Relaxed structures from a DFT study of B on Te's site in ZnTe (F-43m)

They can include metastable forms and reference structures, such as a clean host or a free molecule. Learned potentials proposed many of the starting structures, and made any amorphous part.

A periodic cell (BTe63Zn64, charge -1), relaxed in r2SCAN+rVV10:
128
Lattice="-12.1628 0 12.1628 0 12.1628 12.1628 -12.1628 12.1628 0" pbc="T T T"
Zn -12.18 9.158 3.051
Zn -0.18 3.248 3.221
Te -4.547 4.544 4.548
Te -10.599 10.667 4.507
Te -13.659 13.62 4.537
Te -7.599 7.594 4.557
Zn -6.084 6.069 6.075
Zn -9.146 9.135 6.055
Zn -12.104 12.102 6.072
Zn -9.06 15.124 6.067
Zn -15.195 15.18 6.07
Te -7.601 4.55 7.604
Te -10.645 7.588 7.596
Te -4.556 7.589 7.596
Te -13.685 10.639 7.596
Te -7.599 10.628 7.591
Te -16.735 13.681 7.611
Te -10.639 13.67 7.602
Te -13.671 16.709 7.586
Zn -9.143 6.057 9.14
Zn -12.163 9.115 9.108
Zn -6.081 9.117 9.121
Zn -9.113 12.149 9.114
Zn -15.209 12.154 9.124
Zn -12.158 15.193 9.123
Zn -15.2 18.236 9.121
Zn -9.112 18.231 9.118
Zn -12.177 3.038 9.179
Zn -21.277 12.162 9.178
Zn -18.297 15.17 9.172
Te -13.689 7.602 10.633
Te -7.599 7.586 10.641
Te -16.738 10.647 10.647
Te -10.64 10.63 10.637
Te -4.548 10.628 10.635
Te -13.685 13.675 10.646
Te -7.598 13.673 10.638
Te -16.724 16.708 10.637
Te -10.643 16.717 10.642
Te -13.678 19.753 10.639
Te -10.599 4.512 10.68
Te -19.85 13.724 10.726
Zn -12.114 6.085 12.097
Zn -21.274 9.156 12.148
Zn -6.072 12.146 12.15
Zn -3.028 15.123 12.093
Zn -6.078 18.225 12.15
Zn -15.214 9.124 12.153
Zn -9.115 9.112 12.157
Zn -12.165 12.15 12.157
Zn -18.303 12.163 12.155
Zn -15.218 15.195 12.176
Zn -9.122 15.195 12.156
Zn -18.265 18.21 12.177
Zn -12.153 18.256 12.177
Zn -15.178 21.295 12.181
Zn -24.03 12.404 12.441
Zn -21.631 14.979 12.5
B -22.559 13.414 13.428
Te -13.679 4.544 13.608
Te -19.809 16.675 13.639
Te -13.635 22.831 13.636
Te -16.733 7.593 13.673
Te -10.642 7.598 13.679
Te -13.691 10.637 13.683
Te -7.598 10.634 13.682
Te -19.817 10.682 13.706
Te -16.748 13.678 13.682
Te -10.646 13.671 13.678
Te -4.56 13.671 13.676
Te -13.683 16.718 13.682
Te -7.605 16.713 13.682
Te -16.725 19.751 13.676
Te -10.641 19.779 13.686
Zn -21.581 12.422 14.919
Zn -15.195 24.269 15.142
Zn -15.199 6.073 15.177
Zn -9.062 6.088 15.151
Zn -12.158 9.125 15.198
Zn -18.28 9.15 15.173
Zn -15.22 12.173 15.198
Zn -9.12 12.158 15.202
Zn -18.308 15.198 15.209
Zn -12.168 15.2 15.204
Zn -6.083 15.191 15.196
Zn -15.213 18.237 15.208
Zn -9.133 18.252 15.198
Zn -18.233 21.277 15.198
Te -13.67 7.578 16.712
Te -16.719 10.624 16.714
Te -10.643 10.64 16.726
Te -19.809 13.605 16.66
Te -13.683 13.674 16.725
Te -7.601 13.674 16.728
Te -22.732 16.709 16.717
Te -16.734 16.703 16.713
Te -10.64 16.711 16.725
Te -19.757 19.764 16.727
Te -13.681 19.751 16.722
Te -16.714 22.799 16.721
Zn -15.196 9.116 18.238
Zn -18.265 12.168 18.208
Zn -15.212 15.2 18.243
Zn -24.3 18.236 18.238
Zn -18.236 18.228 18.235
Zn -12.172 18.229 18.25
Zn -21.276 21.29 18.247
Zn -15.199 21.27 18.239
Zn -18.242 24.313 18.246
Zn -12.154 12.174 18.262
Zn -9.133 15.192 18.261
Te -13.676 10.628 19.761
Te -16.721 13.656 19.752
Te -10.643 13.68 19.791
Te -19.761 16.704 19.755
Te -13.683 16.702 19.772
Te -22.795 19.759 19.767
Te -16.726 19.755 19.761
Te -19.767 22.808 19.778
Zn -15.174 12.177 21.298
Zn -18.232 15.185 21.268
Zn -15.201 18.235 21.273
Zn -24.304 21.306 21.313
Zn -18.243 21.281 21.285
Te -13.619 13.602 22.847
Te -16.715 16.701 22.796
Te -19.762 19.752 22.805
Te -22.831 22.835 22.843

A periodic cell (BTe26Zn27, charge -1), relaxed in r2SCAN+rVV10:
54
Lattice="9.1221 0 -9.1221 0 9.1221 -9.1221 9.1221 9.1221 0" pbc="T T T"
Zn 9.899 9.903 -17.919
Te 17.088 17.076 -16.701
Te 12.841 12.841 -16.627
B 11.084 11.091 -16.467
Zn 11.967 9.494 -15.464
Zn 9.514 11.984 -15.445
Zn 9.133 6.123 -15.185
Zn 6.139 9.151 -15.189
Zn 14.964 11.971 -15.22
Zn 11.954 14.969 -15.225
Te 16.566 13.643 -13.892
Te 13.659 16.558 -13.912
Te 10.687 7.678 -13.736
Te 7.668 10.708 -13.725
Te 13.642 10.501 -13.519
Te 10.514 13.655 -13.501
Zn 9.099 9.116 -12.198
Zn 15.151 15.16 -12.247
Zn 12.15 12.144 -12.096
Zn 15.273 9.147 -12.022
Zn 9.13 15.289 -12.001
Te 10.549 4.533 -10.805
Te 4.543 10.538 -10.814
Te 7.562 7.544 -10.726
Te 13.676 7.562 -10.554
Te 10.597 10.601 -10.581
Te 13.7 13.67 -10.621
Te 16.877 10.649 -10.544
Te 7.558 13.685 -10.531
Te 10.684 16.861 -10.55
Zn 9.057 6.017 -9.178
Zn 6.029 9.061 -9.19
Zn 6.168 3.079 -9.117
Zn 3.092 6.142 -9.129
Zn 12.15 9.129 -9.047
Zn 9.126 12.154 -9.037
Te 10.595 7.523 -7.64
Te 4.54 7.655 -7.553
Te 7.524 10.593 -7.637
Te 13.714 10.651 -7.601
Te 10.66 13.711 -7.597
Te 7.673 4.524 -7.526
Zn 6.109 6.114 -6.102
Zn 9.081 9.086 -6.118
Zn 12.166 12.165 -6.09
Te 4.567 4.579 -4.577
Te 10.618 10.606 -4.626
Te 7.603 7.599 -4.495
Zn 12.178 8.972 -3.213
Zn 8.978 12.17 -3.196
Zn 6.09 3.062 -3.077
Zn 3.031 6.108 -3.086
Zn 2.525 2.515 -0.371
Zn 6.609 6.631 -0.196

A periodic cell (BTe26Zn27, charge -1), relaxed in HSE06:
54
Lattice="9.1221 0 -9.1221 0 9.1221 -9.1221 9.1221 9.1221 0" pbc="T T T"
Zn 15.195 15.185 -18.225
Zn 9.468 9.321 -18.038
Te 16.781 16.732 -16.784
B 10.638 10.411 -16.72
Te 13.589 13.637 -16.74
Zn 9.703 12.133 -15.626
Zn 11.811 9.319 -15.407
Zn 9.1 6.094 -15.194
Zn 6.182 9.142 -15.235
Zn 15.121 12.148 -15.18
Zn 12.229 15.264 -15.171
Te 7.8 10.72 -13.863
Te 10.668 7.567 -13.681
Te 13.621 10.548 -13.727
Te 10.69 13.691 -13.708
Te 16.693 13.662 -13.698
Te 13.738 16.813 -13.668
Zn 6.084 6.092 -12.166
Zn 9.134 9.132 -12.223
Zn 15.206 9.151 -12.163
Zn 6.087 12.105 -12.16
Zn 12.221 12.154 -12.195
Zn 3.045 9.141 -12.103
Zn 18.19 12.15 -12.136
Te 7.548 7.69 -10.665
Te 10.654 10.643 -10.666
Te 10.591 4.561 -10.618
Te 13.691 7.587 -10.636
Te 16.782 10.555 -10.6
Te 7.593 13.642 -10.646
Te 13.712 13.669 -10.634
Te 10.627 16.703 -10.64
Te 4.375 10.73 -10.471
Zn 9.062 6.146 -9.16
Zn 6.161 3.032 -9.147
Zn 3.071 6.101 -9.128
Zn 5.986 9.148 -9.099
Zn 12.169 9.136 -9.121
Zn 9.135 12.149 -9.111
Zn 11.555 3.014 -8.672
Te 7.693 4.523 -7.595
Te 10.644 7.601 -7.604
Te 7.572 10.646 -7.595
Te 13.716 10.645 -7.612
Te 10.646 13.685 -7.604
Te 4.508 7.622 -7.541
Zn 6.095 6.071 -6.1
Zn 9.122 9.137 -6.084
Zn 12.159 12.151 -6.092
Te 4.582 4.518 -4.56
Te 7.599 7.591 -4.568
Te 10.637 10.643 -4.544
Zn 3.063 6.058 -3.023
Zn 9.112 6.071 -3.049

A periodic cell (BTe26Zn27, charge -2, net moment 1 μB), relaxed in HSE06:
54
Lattice="9.1221 0 -9.1221 0 9.1221 -9.1221 9.1221 9.1221 0" pbc="T T T"
Zn 15.203 15.203 -18.202
Zn 9.479 9.414 -17.961
Zn 11.655 12.011 -17.814
Te 13.613 13.634 -16.763
Te 16.767 16.754 -16.766
B 10.645 10.541 -16.721
Zn 9.618 12.002 -15.624
Zn 11.807 9.406 -15.486
Zn 9.097 6.117 -15.19
Zn 6.157 9.126 -15.193
Zn 15.131 12.158 -15.193
Zn 12.194 15.196 -15.185
Te 7.712 10.709 -13.786
Te 10.663 7.607 -13.702
Te 13.624 10.565 -13.738
Te 10.633 13.656 -13.723
Te 16.707 13.658 -13.693
Te 13.699 16.745 -13.683
Zn 12.147 6.084 -12.157
Zn 9.105 9.124 -12.22
Zn 15.206 9.183 -12.163
Zn 6.088 12.087 -12.16
Zn 12.192 12.159 -12.215
Zn 9.152 15.207 -12.162
Zn 15.204 15.201 -12.166
Zn 9.092 3.043 -12.117
Zn 3.068 9.128 -12.105
Te 7.583 7.625 -10.65
Te 10.64 10.638 -10.661
Te 7.592 13.667 -10.65
Te 10.648 4.537 -10.607
Te 13.691 7.597 -10.64
Te 16.781 10.573 -10.594
Te 13.694 13.659 -10.645
Te 10.627 16.738 -10.622
Te 4.457 10.713 -10.541
Zn 6.151 3.043 -9.139
Zn 3.071 6.119 -9.137
Zn 9.091 6.081 -9.143
Zn 6.009 9.129 -9.133
Zn 12.169 9.136 -9.121
Zn 9.126 12.166 -9.12
Te 7.67 4.515 -7.57
Te 4.522 7.63 -7.561
Te 10.643 7.596 -7.603
Te 7.581 10.639 -7.608
Te 13.708 10.64 -7.599
Te 10.645 13.692 -7.603
Zn 3.045 3.046 -6.081
Zn 6.091 6.085 -6.116
Zn 9.123 9.137 -6.08
Te 4.58 4.544 -4.551
Te 7.603 7.598 -4.56
Te 10.648 10.64 -4.543

A periodic cell (BTe26Zn27, charge -3), relaxed in HSE06:
54
Lattice="9.1221 0 -9.1221 0 9.1221 -9.1221 9.1221 9.1221 0" pbc="T T T"
Zn 15.206 15.226 -18.178
Zn 9.506 9.504 -17.86
Zn 11.82 11.827 -17.904
Te 13.638 13.634 -16.794
Te 16.766 16.769 -16.754
B 10.65 10.702 -16.714
Zn 11.79 9.487 -15.582
Zn 9.447 11.809 -15.543
Zn 9.095 6.137 -15.177
Zn 6.128 9.1 -15.18
Zn 15.127 12.173 -15.198
Zn 12.165 15.126 -15.204
Te 13.618 10.575 -13.753
Te 10.674 7.643 -13.725
Te 7.626 10.671 -13.71
Te 10.572 13.631 -13.738
Te 16.721 13.649 -13.689
Te 13.67 16.693 -13.696
Zn 12.104 6.107 -12.158
Zn 9.104 9.104 -12.211
Zn 15.207 9.233 -12.163
Zn 6.085 12.134 -12.157
Zn 12.17 12.174 -12.248
Zn 9.199 15.225 -12.164
Zn 15.204 15.188 -12.166
Zn 9.113 3.056 -12.088
Zn 3.069 9.103 -12.112
Te 13.698 7.609 -10.653
Te 10.637 10.64 -10.661
Te 13.678 13.649 -10.651
Te 10.704 4.518 -10.598
Te 7.611 7.577 -10.638
Te 16.789 10.585 -10.577
Te 4.536 10.674 -10.613
Te 7.602 13.704 -10.648
Te 10.615 16.771 -10.599
Zn 3.072 6.138 -9.151
Zn 6.154 3.058 -9.134
Zn 9.12 6.014 -9.125
Zn 6.039 9.105 -9.144
Zn 12.171 9.131 -9.127
Zn 9.123 12.181 -9.125
Te 4.525 7.643 -7.573
Te 10.644 7.587 -7.603
Te 7.59 10.64 -7.61
Te 13.7 10.642 -7.596
Te 10.646 13.704 -7.602
Te 7.645 4.518 -7.542
Zn 3.048 3.059 -6.074
Zn 6.089 6.107 -6.139
Zn 9.123 9.13 -6.074
Te 4.569 4.583 -4.553
Te 7.597 7.608 -4.547
Te 10.652 10.641 -4.543

A periodic cell (BTe26Zn27, charge -1, net moment 2 μB), relaxed in HSE06:
54
Lattice="9.1221 0 -9.1221 0 9.1221 -9.1221 9.1221 9.1221 0" pbc="T T T"
Zn 15.204 15.205 -18.213
Zn 11.893 11.848 -18.002
B 10.603 10.538 -16.76
Te 13.614 13.595 -16.769
Te 16.778 16.799 -16.801
Zn 11.92 9.596 -15.371
Zn 9.454 11.843 -15.4
Zn 9.121 6.174 -15.217
Zn 15.194 12.197 -15.193
Zn 12.175 15.153 -15.201
Zn 15.234 18.218 -15.22
Te 10.69 7.68 -13.732
Te 7.653 10.633 -13.726
Te 13.684 10.65 -13.677
Te 10.622 13.618 -13.719
Te 16.745 13.717 -13.708
Te 13.687 16.708 -13.701
Zn 9.104 3.064 -12.155
Zn 6.086 6.085 -12.16
Zn 12.137 6.087 -12.17
Zn 9.124 9.094 -12.166
Zn 12.189 12.2 -12.152
Zn 9.139 15.204 -12.164
Zn 12.16 18.211 -12.154
Te 16.715 10.631 -10.661
Te 10.676 4.482 -10.592
Te 7.611 7.577 -10.618
Te 13.672 7.581 -10.635
Te 4.513 10.629 -10.602
Te 10.644 10.642 -10.649
Te 7.6 13.674 -10.64
Te 13.681 13.717 -10.605
Te 10.587 16.776 -10.619
Zn 6.114 3.062 -9.126
Zn 9.123 6.02 -9.114
Zn 3.038 6.173 -9.117
Zn 6.064 9.097 -9.111
Zn 12.158 9.129 -9.113
Zn 9.134 12.17 -9.11
Zn 9.354 0.402 -8.974
Te 10.646 7.572 -7.601
Te 7.594 10.642 -7.6
Te 13.694 10.64 -7.602
Te 10.642 13.712 -7.604
Te 7.687 4.46 -7.544
Te 4.49 7.698 -7.537
Zn 6.077 6.085 -6.121
Zn 9.132 9.127 -6.088
Zn 12.151 12.168 -6.095
Te 4.559 4.553 -4.568
Te 7.604 7.583 -4.578
Te 10.644 10.64 -4.555
Zn 6.082 3.039 -3.042
Zn 6.076 9.102 -3.047

A periodic cell (BTe26Zn27, charge -1), relaxed in DD-RSH-CAM:
54
Lattice="9.1221 0 -9.1221 0 9.1221 -9.1221 9.1221 9.1221 0" pbc="T T T"
Zn 15.194 15.169 -18.217
Zn 9.463 9.297 -18.073
Te 16.782 16.735 -16.795
B 10.64 10.391 -16.722
Te 13.575 13.639 -16.749
Zn 9.723 12.146 -15.607
Zn 11.814 9.292 -15.373
Zn 6.205 9.158 -15.237
Zn 15.106 12.148 -15.189
Zn 18.215 15.214 -15.2
Zn 12.242 15.284 -15.168
Te 7.819 10.748 -13.876
Te 10.658 7.55 -13.664
Te 13.616 10.542 -13.729
Te 10.707 13.705 -13.697
Te 16.678 13.666 -13.702
Te 13.748 16.836 -13.666
Zn 6.084 6.101 -12.165
Zn 9.128 9.146 -12.231
Zn 15.204 9.147 -12.164
Zn 6.088 12.07 -12.161
Zn 12.228 12.153 -12.187
Zn 3.048 9.153 -12.095
Zn 18.181 12.152 -12.143
Te 7.537 7.715 -10.665
Te 10.654 10.645 -10.664
Te 10.634 16.686 -10.658
Te 10.577 4.577 -10.629
Te 13.698 7.581 -10.633
Te 16.786 10.547 -10.601
Te 7.582 13.625 -10.65
Te 13.725 13.671 -10.63
Te 4.351 10.755 -10.453
Zn 9.048 6.166 -9.164
Zn 6.176 3.031 -9.14
Zn 3.075 6.098 -9.124
Zn 12.174 9.137 -9.123
Zn 5.963 9.164 -9.092
Zn 9.132 12.145 -9.11
Zn 11.546 3.02 -8.703
Te 7.706 4.524 -7.586
Te 10.643 7.612 -7.605
Te 7.566 10.648 -7.592
Te 13.724 10.646 -7.615
Te 10.647 13.679 -7.603
Te 4.508 7.619 -7.531
Zn 6.097 6.055 -6.103
Zn 9.118 9.138 -6.081
Zn 12.162 12.144 -6.093
Te 4.591 4.499 -4.555
Te 7.595 7.586 -4.569
Te 10.635 10.646 -4.541
Zn 9.1 6.054 -3.052
Zn 3.075 6.043 -3.021

A periodic cell (BTe26Zn27, charge -2, net moment 1 μB), relaxed in DD-RSH-CAM:
54
Lattice="9.1221 0 -9.1221 0 9.1221 -9.1221 9.1221 9.1221 0" pbc="T T T"
Zn 15.2 15.198 -18.201
Zn 9.479 9.389 -17.978
Zn 11.649 12.012 -17.831
Te 13.602 13.632 -16.768
Te 16.777 16.755 -16.783
B 10.646 10.525 -16.722
Zn 9.627 12.006 -15.612
Zn 11.806 9.382 -15.469
Zn 9.097 6.119 -15.193
Zn 6.173 9.133 -15.2
Zn 15.121 12.155 -15.194
Zn 12.205 15.207 -15.179
Te 7.729 10.729 -13.8
Te 10.673 7.602 -13.701
Te 13.618 10.553 -13.74
Te 10.638 13.664 -13.722
Te 16.705 13.656 -13.698
Te 13.713 16.765 -13.676
Zn 12.154 6.078 -12.155
Zn 9.108 9.129 -12.229
Zn 15.206 9.182 -12.163
Zn 6.087 12.074 -12.16
Zn 12.196 12.157 -12.216
Zn 9.144 15.202 -12.165
Zn 15.204 15.199 -12.166
Zn 9.089 3.04 -12.116
Zn 3.065 9.132 -12.096
Te 7.569 7.646 -10.656
Te 10.643 10.64 -10.662
Te 7.588 13.669 -10.651
Te 10.642 4.545 -10.609
Te 13.696 7.597 -10.642
Te 16.787 10.561 -10.59
Te 13.696 13.657 -10.638
Te 10.618 16.731 -10.623
Te 4.438 10.733 -10.525
Zn 6.16 3.039 -9.137
Zn 3.071 6.121 -9.133
Zn 9.081 6.092 -9.149
Zn 5.994 9.136 -9.125
Zn 12.168 9.133 -9.122
Zn 9.127 12.166 -9.119
Te 7.681 4.514 -7.566
Te 10.644 7.594 -7.603
Te 7.581 10.642 -7.604
Te 13.708 10.643 -7.602
Te 10.645 13.694 -7.603
Te 4.514 7.632 -7.543
Zn 3.044 3.046 -6.082
Zn 6.094 6.078 -6.119
Zn 9.123 9.134 -6.08
Te 4.583 4.545 -4.55
Te 7.597 7.597 -4.558
Te 10.646 10.643 -4.543

A periodic cell (BTe26Zn27, charge -3), relaxed in DD-RSH-CAM:
54
Lattice="9.1221 0 -9.1221 0 9.1221 -9.1221 9.1221 9.1221 0" pbc="T T T"
Zn 15.207 15.227 -18.18
Zn 9.506 9.5 -17.861
Zn 11.822 11.824 -17.907
Te 13.634 13.63 -16.811
Te 16.773 16.776 -16.771
B 10.65 10.701 -16.714
Zn 11.79 9.482 -15.583
Zn 9.444 11.807 -15.541
Zn 9.096 6.145 -15.178
Zn 6.135 9.101 -15.183
Zn 15.117 12.17 -15.2
Zn 12.163 15.115 -15.206
Te 13.612 10.558 -13.76
Te 10.691 7.649 -13.732
Te 7.628 10.686 -13.712
Te 10.555 13.626 -13.742
Te 16.725 13.645 -13.692
Te 13.667 16.695 -13.699
Zn 12.168 12.172 -12.257
Zn 12.107 6.109 -12.159
Zn 9.106 9.105 -12.219
Zn 15.207 9.233 -12.163
Zn 6.085 12.139 -12.157
Zn 9.197 15.225 -12.163
Zn 15.204 15.186 -12.166
Zn 9.114 3.053 -12.078
Zn 3.067 9.104 -12.104
Te 13.703 7.609 -10.656
Te 10.637 10.642 -10.664
Te 10.721 4.514 -10.595
Te 7.614 7.579 -10.635
Te 16.795 10.568 -10.57
Te 4.532 10.691 -10.609
Te 13.674 13.645 -10.648
Te 7.601 13.71 -10.649
Te 10.598 16.778 -10.592
Zn 3.07 6.146 -9.15
Zn 6.163 3.056 -9.133
Zn 9.122 6.004 -9.123
Zn 6.032 9.106 -9.142
Zn 12.172 9.129 -9.129
Zn 9.122 12.182 -9.126
Te 4.519 7.649 -7.557
Te 10.644 7.585 -7.603
Te 7.587 10.641 -7.609
Te 13.704 10.643 -7.596
Te 10.646 13.71 -7.602
Te 7.648 4.514 -7.525
Zn 3.049 3.06 -6.074
Zn 6.088 6.108 -6.136
Zn 9.121 9.129 -6.072
Te 4.57 4.587 -4.552
Te 7.594 7.608 -4.542
Te 10.652 10.643 -4.539

A periodic cell (BTe26Zn27, charge -1, net moment 2 μB), relaxed in DD-RSH-CAM:
54
Lattice="9.1221 0 -9.1221 0 9.1221 -9.1221 9.1221 9.1221 0" pbc="T T T"
Zn 15.2 15.2 -18.206
Zn 11.892 11.839 -18.005
B 10.598 10.527 -16.765
Te 13.606 13.586 -16.773
Te 16.78 16.809 -16.811
Zn 11.927 9.588 -15.361
Zn 9.459 11.836 -15.395
Zn 9.126 6.181 -15.223
Zn 15.199 12.199 -15.193
Zn 12.174 15.153 -15.204
Zn 15.234 18.219 -15.22
Te 10.694 7.69 -13.733
Te 7.654 10.638 -13.726
Te 13.688 10.657 -13.672
Te 10.623 13.615 -13.721
Te 16.752 13.728 -13.711
Te 13.69 16.705 -13.702
Zn 9.106 3.065 -12.157
Zn 6.086 6.082 -12.16
Zn 12.13 6.085 -12.169
Zn 9.12 9.092 -12.163
Zn 9.141 15.199 -12.167
Zn 12.162 18.21 -12.157
Zn 12.192 12.203 -12.144
Te 16.709 10.634 -10.668
Te 10.681 4.477 -10.587
Te 7.611 7.57 -10.616
Te 13.671 7.58 -10.634
Te 4.513 10.632 -10.601
Te 10.643 10.644 -10.649
Te 7.596 13.677 -10.641
Te 13.681 13.728 -10.594
Te 10.582 16.781 -10.621
Zn 6.115 3.063 -9.122
Zn 9.126 6.017 -9.109
Zn 3.033 6.18 -9.11
Zn 6.065 9.096 -9.111
Zn 12.159 9.131 -9.114
Zn 9.132 12.169 -9.113
Zn 9.341 0.388 -8.992
Te 10.647 7.579 -7.6
Te 7.595 10.643 -7.601
Te 13.693 10.643 -7.6
Te 10.641 13.71 -7.605
Te 7.698 4.452 -7.534
Te 4.485 7.712 -7.529
Zn 6.077 6.082 -6.133
Zn 9.131 9.129 -6.087
Zn 12.151 12.167 -6.094
Te 4.559 4.558 -4.569
Te 7.604 7.581 -4.58
Te 10.646 10.641 -4.554
Zn 6.079 3.036 -3.044
Zn 6.074 9.095 -3.049

A periodic cell (BTe26Zn27, charge -2, atomic moments summing to 0.6 μB), relaxed in r2SCAN+rVV10:
54
Lattice="9.1221 0 -9.1221 0 9.1221 -9.1221 9.1221 9.1221 0" pbc="T T T"
Zn 15.251 15.222 -18.19
Zn 11.92 11.808 -17.992
B 10.748 10.663 -16.785
Te 13.649 13.614 -16.809
Te 16.778 16.801 -16.749
Zn 9.339 11.602 -15.461
Zn 11.832 9.647 -15.346
Zn 9.123 6.158 -15.182
Zn 15.173 12.198 -15.204
Zn 12.14 15.082 -15.238
Zn 15.167 18.162 -15.186
Te 10.555 13.546 -13.791
Te 10.686 7.668 -13.712
Te 7.585 10.572 -13.698
Te 13.685 10.632 -13.679
Te 16.725 13.698 -13.688
Te 13.607 16.657 -13.695
Zn 12.145 6.102 -12.163
Zn 9.091 9.057 -12.154
Zn 12.142 12.187 -12.21
Zn 9.235 15.231 -12.183
Zn 15.166 15.188 -12.162
Zn 9.127 3.087 -12.129
Zn 3.038 9.11 -12.109
Te 10.626 10.623 -10.662
Te 4.57 10.66 -10.659
Te 7.643 13.707 -10.666
Te 10.722 4.497 -10.604
Te 7.572 7.539 -10.612
Te 13.714 7.591 -10.638
Te 16.737 10.649 -10.626
Te 13.618 13.684 -10.619
Te 10.571 16.829 -10.565
Zn 6.084 3.085 -9.141
Zn 9.126 5.987 -9.139
Zn 3.038 6.199 -9.121
Zn 6.027 9.111 -9.121
Zn 12.16 9.121 -9.126
Zn 9.135 12.179 -9.117
Zn 9.294 0.566 -8.755
Te 7.678 4.436 -7.554
Te 10.635 7.559 -7.618
Te 7.593 10.644 -7.607
Te 13.679 10.627 -7.599
Te 10.649 13.714 -7.596
Te 4.474 7.704 -7.536
Zn 6.099 6.11 -6.168
Zn 3.045 3.059 -6.081
Zn 9.141 9.136 -6.094
Te 4.586 4.588 -4.58
Te 7.626 7.586 -4.579
Te 10.65 10.648 -4.552
Zn 6.114 3.057 -3.062
Zn 6.114 9.142 -3.04
